Relaxed structures: ScIr3B2

The amount of Mg in ScIr3B2 was varied, by putting it in place of one Sc atom in cells of 54, 36 and 24 atoms. In each cell the atoms and the lattice relaxed.

ScIr3B2 (P6/mmm), relaxed in PBEsol (doubtful: the cell's symmetry or starting geometry may have kept it from a lower structure):
{"group": "P6/mmm", "cell": {"a": 5.396, "c": 3.027}, "sites": [["B", "2c", "1/3", "2/3", 0], ["Ir", "3g", 0, 0.5, 0.5], ["Sc", "1a", 0, 0, 0]]}

Mg substituting for Sc in ScIr3B2 (P6/mmm), 11.1% Mg, relaxed in r2SCAN (doubtful: the cells may differ in a second way, such as a distortion that only some of them made, so their differences needn't come from the stated change):
{"group": "P-6m2", "cell": {"a": 9.558, "c": 8.734}, "sites": [["B", "6m", 0, 0.3335, 0.5], ["B", "12o", 0.3338, 0.0002, 0.1669], ["Ir", "3j", 0.1785, 0.357, 0], ["Ir", "3j", 0.3091, 0.1546, 0], ["Ir", "3j", 0.5128, 0.0256, 0], ["Ir", "6n", 0.1783, 0.3566, 0.3335], ["Ir", "6n", 0.3079, 0.1539, 0.3327], ["Ir", "6n", 0.5125, 0.025, 0.3342], ["Mg", "1f", "2/3", "1/3", 0.5], ["Sc", "1b", 0, 0, 0.5], ["Sc", "1d", "1/3", "2/3", 0.5], ["Sc", "2g", 0, 0, 0.167], ["Sc", "2h", "1/3", "2/3", 0.1674], ["Sc", "2i", "2/3", "1/3", 0.1701]]}

Mg substituting for Sc in ScIr3B2 (P6/mmm), 11.1% Mg, relaxed in PBEsol (doubtful: the cells may differ in a second way, such as a distortion that only some of them made, so their differences needn't come from the stated change):
{"group": "P-6m2", "cell": {"a": 9.497, "c": 8.756}, "sites": [["B", "6m", 0.0001, 0.3335, 0.5], ["B", "12o", 0.3332, 0.0004, 0.1669], ["Ir", "3j", 0.1774, 0.3548, 0], ["Ir", "3j", 0.3102, 0.1551, 0], ["Ir", "3j", 0.5106, 0.0211, 0], ["Ir", "6n", 0.1783, 0.3565, 0.3326], ["Ir", "6n", 0.3111, 0.1555, 0.3341], ["Ir", "6n", 0.5104, 0.0208, 0.3335], ["Mg", "1b", 0, 0, 0.5], ["Sc", "1d", "1/3", "2/3", 0.5], ["Sc", "1f", "2/3", "1/3", 0.5], ["Sc", "2g", 0, 0, 0.1699], ["Sc", "2h", "1/3", "2/3", 0.1671], ["Sc", "2i", "2/3", "1/3", 0.1675]]}

Mg substituting for Sc in ScIr3B2 (P6/mmm), 11.1% Mg, relaxed in HSE06 (doubtful: the cells may differ in a second way, such as a distortion that only some of them made, so their differences needn't come from the stated change):
{"group": "P-6m2", "cell": {"a": 9.529, "c": 8.703}, "sites": [["B", "6m", 0.3331, 0.0001, 0.5], ["B", "12o", 0.3331, 0.0002, 0.167], ["Ir", "3j", 0.1787, 0.3574, 0], ["Ir", "3j", 0.3091, 0.1545, 0], ["Ir", "3j", 0.5117, 0.0233, 0], ["Ir", "6n", 0.1793, 0.3585, 0.3327], ["Ir", "6n", 0.31, 0.155, 0.3338], ["Ir", "6n", 0.5116, 0.0231, 0.3334], ["Mg", "1b", 0, 0, 0.5], ["Sc", "1d", "1/3", "2/3", 0.5], ["Sc", "1f", "2/3", "1/3", 0.5], ["Sc", "2g", 0, 0, 0.1707], ["Sc", "2h", "1/3", "2/3", 0.1672], ["Sc", "2i", "2/3", "1/3", 0.1675]]}

Mg substituting for Sc in ScIr3B2 (P6/mmm), 11.1% Mg, relaxed in HSE03 (doubtful: the cells may differ in a second way, such as a distortion that only some of them made, so their differences needn't come from the stated change):
{"group": "P-6m2", "cell": {"a": 9.538, "c": 8.702}, "sites": [["B", "6m", 0.3332, 0.0001, 0.5], ["B", "12o", 0.3332, 0.0002, 0.1669], ["Ir", "3j", 0.178, 0.3561, 0], ["Ir", "3j", 0.3097, 0.1549, 0], ["Ir", "3j", 0.5111, 0.0222, 0], ["Ir", "6n", 0.1787, 0.3574, 0.3327], ["Ir", "6n", 0.3107, 0.1553, 0.3338], ["Ir", "6n", 0.511, 0.022, 0.3334], ["Mg", "1b", 0, 0, 0.5], ["Sc", "1d", "1/3", "2/3", 0.5], ["Sc", "1f", "2/3", "1/3", 0.5], ["Sc", "2g", 0, 0, 0.1706], ["Sc", "2h", "1/3", "2/3", 0.1672], ["Sc", "2i", "2/3", "1/3", 0.1675]]}

Mg substituting for Sc in ScIr3B2 (P6/mmm), 16.7% Mg, relaxed in r2SCAN (doubtful: the cell's symmetry or starting geometry may have kept it from a lower structure):
{"group": "R-3m", "cell": {"a": 9.59, "c": 17.419}, "sites": [["B", "18f", 0, 0.3334, 0], ["B", "18g", 0, 0.3337, 0.5], ["Ir", "18h", 0.0003, 0.5002, 0.9166], ["Ir", "18h", 0.0013, 0.5007, 0.2501], ["Ir", "18h", 0.0017, 0.5009, 0.4167], ["Mg", "3a", 0, 0, 0], ["Sc", "3b", 0, 0, 0.5], ["Sc", "6c", 0, 0, 0.1677], ["Sc", "6c", 0, 0, 0.3348]]}

Mg substituting for Sc in ScIr3B2 (P6/mmm), 16.7% Mg, relaxed in PBEsol (doubtful: the cell's symmetry or starting geometry may have kept it from a lower structure):
{"group": "R-3m", "cell": {"a": 9.559, "c": 17.347}, "sites": [["B", "18f", 0, 0.3335, 0], ["B", "18g", 0, 0.3337, 0.5], ["Ir", "18h", 0.0004, 0.5002, 0.9166], ["Ir", "18h", 0.0015, 0.5007, 0.2501], ["Ir", "18h", 0.002, 0.501, 0.4167], ["Mg", "3a", 0, 0, 0], ["Sc", "3b", 0, 0, 0.5], ["Sc", "6c", 0, 0, 0.1684], ["Sc", "6c", 0, 0, 0.3352]]}

Mg substituting for Sc in ScIr3B2 (P6/mmm), 16.7% Mg, relaxed in HSE06 (doubtful: the cell's symmetry or starting geometry may have kept it from a lower structure):
{"group": "R-3m", "cell": {"a": 9.55, "c": 17.39}, "sites": [["B", "18f", 0, 0.3332, 0], ["B", "18g", 0, 0.3337, 0.5], ["Ir", "18h", 0.0001, 0.5, 0.9166], ["Ir", "18h", 0.0019, 0.5009, 0.25], ["Ir", "18h", 0.002, 0.501, 0.4168], ["Mg", "3a", 0, 0, 0], ["Sc", "3b", 0, 0, 0.5], ["Sc", "6c", 0, 0, 0.1656], ["Sc", "6c", 0, 0, 0.3333]]}

Mg substituting for Sc in ScIr3B2 (P6/mmm), 16.7% Mg, relaxed in HSE03 (doubtful: the cell's symmetry or starting geometry may have kept it from a lower structure):
{"group": "R-3m", "cell": {"a": 9.557, "c": 17.393}, "sites": [["B", "18f", 0, 0.3333, 0], ["B", "18g", 0, 0.3336, 0.5], ["Ir", "18h", 0.0001, 0.5001, 0.9166], ["Ir", "18h", 0.0018, 0.5009, 0.2501], ["Ir", "18h", 0.002, 0.501, 0.4168], ["Mg", "3a", 0, 0, 0], ["Sc", "3b", 0, 0, 0.5], ["Sc", "6c", 0, 0, 0.166], ["Sc", "6c", 0, 0, 0.3336]]}

Mg substituting for Sc in ScIr3B2 (P6/mmm), 25% Mg, relaxed in r2SCAN (doubtful: the cells may differ in a second way, such as a distortion that only some of them made, so their differences needn't come from the stated change):
{"group": "P-62m", "cell": {"a": 5.521, "c": 11.616}, "sites": [["B", "2c", "1/3", "2/3", 0], ["B", "2d", "1/3", "2/3", 0.5], ["B", "4h", "1/3", "2/3", 0.251], ["Ir", "6i", 0, 0.4573, 0.3756], ["Ir", "6i", 0, 0.4596, 0.1253], ["Mg", "1b", 0, 0, 0.5], ["Sc", "1a", 0, 0, 0], ["Sc", "2e", 0, 0, 0.2539]]}

Mg substituting for Sc in ScIr3B2 (P6/mmm), 25% Mg, relaxed in PBEsol (doubtful: the cells may differ in a second way, such as a distortion that only some of them made, so their differences needn't come from the stated change):
{"group": "P-62m", "cell": {"a": 5.498, "c": 11.592}, "sites": [["B", "2c", "1/3", "2/3", 0], ["B", "2d", "1/3", "2/3", 0.5], ["B", "4h", "1/3", "2/3", 0.251], ["Ir", "6i", 0, 0.4589, 0.3756], ["Ir", "6i", 0, 0.4611, 0.1254], ["Mg", "1b", 0, 0, 0.5], ["Sc", "1a", 0, 0, 0], ["Sc", "2e", 0, 0, 0.2537]]}

Mg substituting for Sc in ScIr3B2 (P6/mmm), 25% Mg, relaxed in HSE06 (doubtful: the cells may differ in a second way, such as a distortion that only some of them made, so their differences needn't come from the stated change):
{"group": "P-62m", "cell": {"a": 5.505, "c": 11.569}, "sites": [["B", "2c", "1/3", "2/3", 0], ["B", "2d", "1/3", "2/3", 0.5], ["B", "4h", "1/3", "2/3", 0.251], ["Ir", "6i", 0, 0.4619, 0.3755], ["Ir", "6i", 0, 0.463, 0.1253], ["Mg", "1b", 0, 0, 0.5], ["Sc", "1a", 0, 0, 0], ["Sc", "2e", 0, 0, 0.254]]}

Mg substituting for Sc in ScIr3B2 (P6/mmm), 25% Mg, relaxed in HSE03 (doubtful: the cells may differ in a second way, such as a distortion that only some of them made, so their differences needn't come from the stated change):
{"group": "P-62m", "cell": {"a": 5.503, "c": 11.592}, "sites": [["B", "2c", "1/3", "2/3", 0], ["B", "2d", "1/3", "2/3", 0.5], ["B", "4h", "1/3", "2/3", 0.251], ["Ir", "6i", 0, 0.462, 0.3755], ["Ir", "6i", 0, 0.4633, 0.1253], ["Mg", "1b", 0, 0, 0.5], ["Sc", "1a", 0, 0, 0], ["Sc", "2e", 0, 0, 0.2542]]}
